Relaxed structures: Pt9Al2Ga

In Pt9Al2Ga, every Ga atom was replaced by Mg, In or Sn. Each began in the structure of Pt9Al2Ga, and the atoms and the lattice relaxed within its symmetry.

Pt9Al2Ga (P-3m1), relaxed in PBEsol (our DFT code):
{"group": "P-3m1", "cell": {"a": 5.488, "c": 6.716}, "sites": [["Al", "2d", "1/3", "2/3", 0.6656], ["Ga", "1a", 0, 0, 0], ["Pt", "3e", 0, 0.5, 0], ["Pt", "6i", 0.1672, 0.3345, 0.3347]]}

Pt9Al2Ga (P-3m1), relaxed in SCAN+rVV10 (VASP):
{"group": "P-3m1", "cell": {"a": 5.433, "c": 6.645}, "sites": [["Al", "2d", "1/3", "2/3", 0.6663], ["Ga", "1a", 0, 0, 0], ["Pt", "3e", 0, 0.5, 0], ["Pt", "6i", 0.1674, 0.3348, 0.3351]]}

Pt9Al2Ga (P-3m1), relaxed in HISS (our DFT code):
{"group": "P-3m1", "cell": {"a": 5.48, "c": 6.7}, "sites": [["Al", "2d", "1/3", "2/3", 0.6654], ["Ga", "1a", 0, 0, 0], ["Pt", "3e", 0, 0.5, 0], ["Pt", "6i", 0.1673, 0.3345, 0.3347]]}

Pt9MgAl2 (P-3m1), relaxed in r2SCAN (our DFT code):
{"group": "P-3m1", "cell": {"a": 5.522, "c": 6.752}, "sites": [["Al", "2d", "1/3", "2/3", 0.6753], ["Mg", "1a", 0, 0, 0], ["Pt", "3e", 0, 0.5, 0], ["Pt", "6i", 0.168, 0.336, 0.3368]]}

Pt9MgAl2 (P-3m1), relaxed in SCAN+rVV10 (VASP):
{"group": "P-3m1", "cell": {"a": 5.438, "c": 6.651}, "sites": [["Al", "2d", "1/3", "2/3", 0.6731], ["Mg", "1a", 0, 0, 0], ["Pt", "3e", 0, 0.5, 0], ["Pt", "6i", 0.1677, 0.3354, 0.3358]]}

Pt9Al2In (P-3m1), relaxed in r2SCAN (our DFT code):
{"group": "P-3m1", "cell": {"a": 5.57, "c": 6.796}, "sites": [["Al", "2d", "1/3", "2/3", 0.6707], ["In", "1a", 0, 0, 0], ["Pt", "3e", 0, 0.5, 0], ["Pt", "6i", 0.1691, 0.3383, 0.3393]]}

Pt9Al2In (P-3m1), relaxed in SCAN+rVV10 (VASP):
{"group": "P-3m1", "cell": {"a": 5.495, "c": 6.703}, "sites": [["Al", "2d", "1/3", "2/3", 0.671], ["In", "1a", 0, 0, 0], ["Pt", "3e", 0, 0.5, 0], ["Pt", "6i", 0.1693, 0.3387, 0.3399]]}

Pt9Al2Sn (P-3m1), relaxed in r2SCAN (our DFT code):
{"group": "P-3m1", "cell": {"a": 5.569, "c": 6.811}, "sites": [["Al", "2d", "1/3", "2/3", 0.6674], ["Pt", "3e", 0, 0.5, 0], ["Pt", "6i", 0.169, 0.338, 0.3391], ["Sn", "1a", 0, 0, 0]]}

Pt9Al2Sn (P-3m1), relaxed in SCAN+rVV10 (VASP):
{"group": "P-3m1", "cell": {"a": 5.497, "c": 6.721}, "sites": [["Al", "2d", "1/3", "2/3", 0.6683], ["Pt", "3e", 0, 0.5, 0], ["Pt", "6i", 0.1692, 0.3385, 0.3398], ["Sn", "1a", 0, 0, 0]]}

Pt9Al2Sn (P-3m1), relaxed in HISS (our DFT code):
{"group": "P-3m1", "cell": {"a": 5.534, "c": 6.77}, "sites": [["Al", "2d", "1/3", "2/3", 0.6666], ["Pt", "3e", 0, 0.5, 0], ["Pt", "6i", 0.1688, 0.3376, 0.3386], ["Sn", "1a", 0, 0, 0]]}

Pt9Al2Sn (P-3m1), relaxed in HSE06 (our DFT code):
{"group": "P-3m1", "cell": {"a": 5.554, "c": 6.794}, "sites": [["Al", "2d", "1/3", "2/3", 0.6668], ["Pt", "3e", 0, 0.5, 0], ["Pt", "6i", 0.1689, 0.3378, 0.3389], ["Sn", "1a", 0, 0, 0]]}

Pt9MgAl2 (P-3m1), held on the lattice of Pt9Al2Ga, relaxed in PBEsol (our DFT code):
{"group": "P-3m1", "cell": {"a": 5.488, "c": 6.716}, "sites": [["Al", "2d", "1/3", "2/3", 0.6736], ["Mg", "1a", 0, 0, 0], ["Pt", "3e", 0, 0.5, 0], ["Pt", "6i", 0.1678, 0.3357, 0.3363]]}

Pt9MgAl2 (P-3m1), held on the lattice of Pt9Al2Ga, relaxed in r2SCAN (our DFT code):
{"group": "P-3m1", "cell": {"a": 5.511, "c": 6.744}, "sites": [["Al", "2d", "1/3", "2/3", 0.6751], ["Mg", "1a", 0, 0, 0], ["Pt", "3e", 0, 0.5, 0], ["Pt", "6i", 0.168, 0.336, 0.3367]]}

Pt9MgAl2 (P-3m1), held on the lattice of Pt9Al2Ga, relaxed in SCAN+rVV10 (VASP):
{"group": "P-3m1", "cell": {"a": 5.433, "c": 6.644}, "sites": [["Al", "2d", "1/3", "2/3", 0.673], ["Mg", "1a", 0, 0, 0], ["Pt", "3e", 0, 0.5, 0], ["Pt", "6i", 0.1677, 0.3353, 0.3358]]}
